Relaxed structures: NaBO2

A uniaxial stress strained NaBO2 along [010]. Positive strain is tensile. Indices refer to the conventional cell of the ordered crystal (Cmc21). The atoms and the rest of the lattice relaxed, so that the only stress is the imposed one.

NaBO2 (Cmc21), relaxed in HSE06 (our DFT code):
{"group": "Cmc2_1", "cell": {"a": 4.09, "b": 11.558, "c": 4.458}, "sites": [["B", "4a", 0, 0.4407, 0.928], ["Na", "4a", 0, 0.2694, 0.3614], ["O", "4a", 0, 0.3301, 0.8481], ["O", "4a", 0, 0.4641, 0.2389]]}

NaBO2 (Cmc21), relaxed in PBEsol (our DFT code):
{"group": "Cmc2_1", "cell": {"a": 4.077, "b": 11.558, "c": 4.469}, "sites": [["B", "4a", 0, 0.4404, 0.9281], ["Na", "4a", 0, 0.2693, 0.361], ["O", "4a", 0, 0.3292, 0.8472], ["O", "4a", 0, 0.4634, 0.24]]}

NaBO2 (Cmc21), relaxed in r2SCAN (our DFT code):
{"group": "Cmc2_1", "cell": {"a": 3.967, "b": 11.625, "c": 4.462}, "sites": [["B", "4a", 0, 0.4408, 0.9284], ["Na", "4a", 0, 0.2722, 0.3606], ["O", "4a", 0, 0.3308, 0.8474], ["O", "4a", 0, 0.4639, 0.24]]}

NaBO2 (Cmc21), relaxed in vdW-DF3-opt2 (Quantum ESPRESSO):
{"group": "Cmc2_1", "cell": {"a": 3.884, "b": 11.786, "c": 4.492}, "sites": [["B", "4a", 0, 0.4414, 0.9275], ["Na", "4a", 0, 0.2748, 0.362], ["O", "4a", 0, 0.3322, 0.8478], ["O", "4a", 0, 0.4643, 0.239]]}

NaBO2 (Cmc21), relaxed in LDA (SIESTA) (doubtful: it relaxed to a cell whose proportions differ from the given one's by over 8%):
{"group": "Cmc2_1", "cell": {"a": 3.649, "b": 11.744, "c": 4.449}, "sites": [["B", "4a", 0, 0.4415, 0.9275], ["Na", "4a", 0, 0.2804, 0.3623], ["O", "4a", 0, 0.3318, 0.8472], ["O", "4a", 0, 0.4642, 0.2394]]}

NaBO2 (Cmc21), -3% uniaxial strain along [010], relaxed in HSE06 (our DFT code):
{"group": "Cmc2_1", "cell": {"a": 4.24, "b": 11.209, "c": 4.459}, "sites": [["B", "4a", 0, 0.4392, 0.9286], ["Na", "4a", 0, 0.2632, 0.3608], ["O", "4a", 0, 0.3255, 0.8473], ["O", "4a", 0, 0.4626, 0.2397]]}

NaBO2 (Cmc21), -3% uniaxial strain along [010], relaxed in PBEsol (our DFT code):
{"group": "Cmc2_1", "cell": {"a": 4.234, "b": 11.211, "c": 4.468}, "sites": [["B", "4a", 0, 0.4389, 0.9288], ["Na", "4a", 0, 0.2626, 0.3602], ["O", "4a", 0, 0.3247, 0.8463], ["O", "4a", 0, 0.4619, 0.2411]]}

NaBO2 (Cmc21), -3% uniaxial strain along [010], relaxed in r2SCAN (our DFT code):
{"group": "Cmc2_1", "cell": {"a": 4.14, "b": 11.279, "c": 4.459}, "sites": [["B", "4a", 0, 0.4394, 0.9291], ["Na", "4a", 0, 0.2652, 0.3597], ["O", "4a", 0, 0.3263, 0.8463], ["O", "4a", 0, 0.4624, 0.2413]]}

NaBO2 (Cmc21), -3% uniaxial strain along [010], relaxed in vdW-DF3-opt2 (Quantum ESPRESSO):
{"group": "Cmc2_1", "cell": {"a": 4.07, "b": 11.433, "c": 4.49}, "sites": [["B", "4a", 0, 0.4401, 0.9284], ["Na", "4a", 0, 0.2677, 0.361], ["O", "4a", 0, 0.3279, 0.8466], ["O", "4a", 0, 0.4627, 0.2404]]}

NaBO2 (Cmc21), -3% uniaxial strain along [010], relaxed in LDA (SIESTA) (doubtful: it relaxed to a cell whose proportions differ from the given one's by over 8%):
{"group": "Cmc2_1", "cell": {"a": 3.874, "b": 11.392, "c": 4.443}, "sites": [["B", "4a", 0, 0.4402, 0.9288], ["Na", "4a", 0, 0.2723, 0.3608], ["O", "4a", 0, 0.3276, 0.8453], ["O", "4a", 0, 0.4623, 0.2416]]}

NaBO2 (Cmc21), -1.5% uniaxial strain along [010], relaxed in HSE06 (our DFT code):
{"group": "Cmc2_1", "cell": {"a": 4.165, "b": 11.382, "c": 4.459}, "sites": [["B", "4a", 0, 0.4399, 0.9283], ["Na", "4a", 0, 0.2664, 0.3611], ["O", "4a", 0, 0.3279, 0.8477], ["O", "4a", 0, 0.4633, 0.2393]]}

NaBO2 (Cmc21), -1.5% uniaxial strain along [010], relaxed in PBEsol (our DFT code):
{"group": "Cmc2_1", "cell": {"a": 4.156, "b": 11.385, "c": 4.469}, "sites": [["B", "4a", 0, 0.4397, 0.9285], ["Na", "4a", 0, 0.266, 0.3606], ["O", "4a", 0, 0.327, 0.8467], ["O", "4a", 0, 0.4627, 0.2406]]}

NaBO2 (Cmc21), -1.5% uniaxial strain along [010], relaxed in r2SCAN (our DFT code):
{"group": "Cmc2_1", "cell": {"a": 4.052, "b": 11.453, "c": 4.461}, "sites": [["B", "4a", 0, 0.4401, 0.9287], ["Na", "4a", 0, 0.2688, 0.3602], ["O", "4a", 0, 0.3286, 0.8468], ["O", "4a", 0, 0.4632, 0.2406]]}

NaBO2 (Cmc21), -1.5% uniaxial strain along [010], relaxed in vdW-DF3-opt2 (Quantum ESPRESSO):
{"group": "Cmc2_1", "cell": {"a": 3.976, "b": 11.609, "c": 4.492}, "sites": [["B", "4a", 0, 0.4408, 0.928], ["Na", "4a", 0, 0.2714, 0.3615], ["O", "4a", 0, 0.3301, 0.8472], ["O", "4a", 0, 0.4635, 0.2397]]}

NaBO2 (Cmc21), -1.5% uniaxial strain along [010], relaxed in LDA (SIESTA) (doubtful: it relaxed to a cell whose proportions differ from the given one's by over 8%):
{"group": "Cmc2_1", "cell": {"a": 3.764, "b": 11.568, "c": 4.447}, "sites": [["B", "4a", 0, 0.4409, 0.9281], ["Na", "4a", 0, 0.2764, 0.3616], ["O", "4a", 0, 0.3297, 0.8463], ["O", "4a", 0, 0.4633, 0.2404]]}

NaBO2 (Cmc21), +1.5% uniaxial strain along [010], relaxed in HSE06 (our DFT code):
{"group": "Cmc2_1", "cell": {"a": 4.017, "b": 11.729, "c": 4.456}, "sites": [["B", "4a", 0, 0.4413, 0.9277], ["Na", "4a", 0, 0.2724, 0.3616], ["O", "4a", 0, 0.3321, 0.8486], ["O", "4a", 0, 0.4647, 0.2385]]}

NaBO2 (Cmc21), +1.5% uniaxial strain along [010], relaxed in PBEsol (our DFT code):
{"group": "Cmc2_1", "cell": {"a": 3.997, "b": 11.731, "c": 4.469}, "sites": [["B", "4a", 0, 0.4411, 0.9278], ["Na", "4a", 0, 0.2725, 0.3614], ["O", "4a", 0, 0.3313, 0.8478], ["O", "4a", 0, 0.4642, 0.2394]]}

NaBO2 (Cmc21), +1.5% uniaxial strain along [010], relaxed in r2SCAN (our DFT code):
{"group": "Cmc2_1", "cell": {"a": 3.879, "b": 11.802, "c": 4.461}, "sites": [["B", "4a", 0, 0.4415, 0.9279], ["Na", "4a", 0, 0.2754, 0.361], ["O", "4a", 0, 0.3328, 0.848], ["O", "4a", 0, 0.4647, 0.2394]]}

NaBO2 (Cmc21), +1.5% uniaxial strain along [010], relaxed in vdW-DF3-opt2 (Quantum ESPRESSO):
{"group": "Cmc2_1", "cell": {"a": 3.798, "b": 11.963, "c": 4.491}, "sites": [["B", "4a", 0, 0.442, 0.9271], ["Na", "4a", 0, 0.2779, 0.3623], ["O", "4a", 0, 0.3342, 0.8484], ["O", "4a", 0, 0.4651, 0.2385]]}

NaBO2 (Cmc21), +1.5% uniaxial strain along [010], relaxed in LDA (SIESTA) (doubtful: it relaxed to a cell whose proportions differ from the given one's by over 8%):
{"group": "Cmc2_1", "cell": {"a": 3.548, "b": 11.92, "c": 4.447}, "sites": [["B", "4a", 0, 0.442, 0.927], ["Na", "4a", 0, 0.2836, 0.3627], ["O", "4a", 0, 0.3337, 0.8479], ["O", "4a", 0, 0.465, 0.2388]]}

NaBO2 (Cmc21), +3% uniaxial strain along [010], relaxed in HSE06 (our DFT code):
{"group": "Cmc2_1", "cell": {"a": 3.948, "b": 11.902, "c": 4.454}, "sites": [["B", "4a", 0, 0.4419, 0.9274], ["Na", "4a", 0, 0.2751, 0.3619], ["O", "4a", 0, 0.3341, 0.8491], ["O", "4a", 0, 0.4654, 0.2381]]}

NaBO2 (Cmc21), +3% uniaxial strain along [010], relaxed in PBEsol (our DFT code):
{"group": "Cmc2_1", "cell": {"a": 3.92, "b": 11.905, "c": 4.467}, "sites": [["B", "4a", 0, 0.4417, 0.9274], ["Na", "4a", 0, 0.2755, 0.3617], ["O", "4a", 0, 0.3333, 0.8483], ["O", "4a", 0, 0.4649, 0.2389]]}

NaBO2 (Cmc21), +3% uniaxial strain along [010], relaxed in r2SCAN (our DFT code):
{"group": "Cmc2_1", "cell": {"a": 3.8, "b": 11.976, "c": 4.459}, "sites": [["B", "4a", 0, 0.4421, 0.9276], ["Na", "4a", 0, 0.2783, 0.3613], ["O", "4a", 0, 0.3348, 0.8486], ["O", "4a", 0, 0.4654, 0.2389]]}

NaBO2 (Cmc21), +3% uniaxial strain along [010], relaxed in vdW-DF3-opt2 (Quantum ESPRESSO) (doubtful: it relaxed to a cell whose proportions differ from the given one's by over 8%):
{"group": "Cmc2_1", "cell": {"a": 3.721, "b": 12.14, "c": 4.487}, "sites": [["B", "4a", 0, 0.4426, 0.9268], ["Na", "4a", 0, 0.2806, 0.3625], ["O", "4a", 0, 0.3361, 0.849], ["O", "4a", 0, 0.4657, 0.2381]]}

NaBO2 (Cmc21), +3% uniaxial strain along [010], relaxed in LDA (SIESTA) (doubtful: it relaxed to a cell whose proportions differ from the given one's by over 8%):
{"group": "Cmc2_1", "cell": {"a": 3.471, "b": 12.096, "c": 4.44}, "sites": [["B", "4a", 0, 0.4425, 0.9267], ["Na", "4a", 0, 0.286, 0.3626], ["O", "4a", 0, 0.3355, 0.8484], ["O", "4a", 0, 0.4656, 0.2387]]}

NaBO2 (Cmc21), +3% uniaxial strain along [010], other dimensions held, relaxed in HSE06 (our DFT code):
{"group": "Cmc2_1", "cell": {"a": 4.09, "b": 11.902, "c": 4.458}, "sites": [["B", "4a", 0, 0.4417, 0.9273], ["Na", "4a", 0, 0.273, 0.3617], ["O", "4a", 0, 0.3338, 0.8494], ["O", "4a", 0, 0.4655, 0.2379]]}

NaBO2 (Cmc21), +3% uniaxial strain along [010], other dimensions held, relaxed in PBEsol (our DFT code):
{"group": "Cmc2_1", "cell": {"a": 4.077, "b": 11.905, "c": 4.469}, "sites": [["B", "4a", 0, 0.4415, 0.9274], ["Na", "4a", 0, 0.2729, 0.3613], ["O", "4a", 0, 0.3329, 0.8486], ["O", "4a", 0, 0.4649, 0.239]]}

NaBO2 (Cmc21), +3% uniaxial strain along [010], other dimensions held, relaxed in r2SCAN (our DFT code):
{"group": "Cmc2_1", "cell": {"a": 3.964, "b": 11.976, "c": 4.462}, "sites": [["B", "4a", 0, 0.4419, 0.9277], ["Na", "4a", 0, 0.2754, 0.3608], ["O", "4a", 0, 0.3344, 0.8488], ["O", "4a", 0, 0.4653, 0.2391]]}

NaBO2 (Cmc21), +3% uniaxial strain along [010], other dimensions held, relaxed in vdW-DF3-opt2 (Quantum ESPRESSO):
{"group": "Cmc2_1", "cell": {"a": 3.883, "b": 12.14, "c": 4.492}, "sites": [["B", "4a", 0, 0.4425, 0.9269], ["Na", "4a", 0, 0.2777, 0.3621], ["O", "4a", 0, 0.3357, 0.8492], ["O", "4a", 0, 0.4657, 0.2382]]}

NaBO2 (Cmc21), +3% uniaxial strain along [010], other dimensions held, relaxed in LDA (SIESTA) (doubtful: it relaxed to a cell whose proportions differ from the given one's by over 8%):
{"group": "Cmc2_1", "cell": {"a": 3.649, "b": 12.096, "c": 4.449}, "sites": [["B", "4a", 0, 0.4424, 0.927], ["Na", "4a", 0, 0.2827, 0.362], ["O", "4a", 0, 0.3352, 0.8487], ["O", "4a", 0, 0.4655, 0.2388]]}
